Crystal record: NaLi3Cu2As2 (Pm)

This crystal was derived from Na2CuAs (Cmcm) by replacing 75% of the Na by Li in an ordered pattern.

How was it computed?
The geometry is from PBEsol (GPAW, 550 eV cutoff) under symmetry constraints. Single-point runs followed with the hybrid HSE06 (VASP). Values from the machine-learned potential PET-MAD-S 1.6 follow a separate relaxation.

Computing times, on virtual CPUs of a shared AMD EPYC server
Method | k-points | One run
PBEsol (GPAW) | 7×7×7 | 4.9 min on 2 CPUs
HSE06 (VASP) | 6×6×6 | not given
PET-MAD-S 1.6 | n/a | under 1 s on 1 CPU
One run is the wall time to compute the 8-atom cell from scratch, at fixed geometry with those k-points, plus any analysis of its bands, orbitals and charges, which differs between methods. HSE06 (VASP) takes its exact exchange from every second k-point along each axis.

Where are the atoms?
The crystal is monoclinic (Pm). Its primitive cell in fractional coordinates:
a, b, c = 5.383, 5.143, 4.977 Å; α, β, γ = 90°, 90°, 80.21°
Li 0.8192 0.5364 0.25
Li 0.5238 0.8269 0.75
Li 0.4878 0.1715 0.25
Na 0.1726 0.4626 0.75
Cu 0.9977 0.0003 0.002
Cu 0.9977 0.0003 0.498
As 0.2991 0.7217 0.25
As 0.7023 0.2801 0.75

What does the calculation predict?
Property | PBEsol | HSE06 | PET-MAD-S 1.6
Band gap (eV) | 0.00 | 0.70 | n/a
Formation energy (eV/atom) | −0.422 | n/a | −0.524
Volume per atom (Å³) | 16.97 | n/a | 17.10
Bulk modulus (GPa) | 41 | n/a | 38
Shear modulus (GPa) | 24 | n/a | 21
Debye temperature from elasticity (K) | 319 | n/a | 302

It has no band gap in PBEsol.

What is known of its stability?
At 0 K, PET-MAD-S 1.6 finds no imaginary vibration in a supercell of 64 atoms. Its PBEsol energy of mixing from Na2CuAs and Li2CuAs in the Cmcm structure is +27 meV/atom.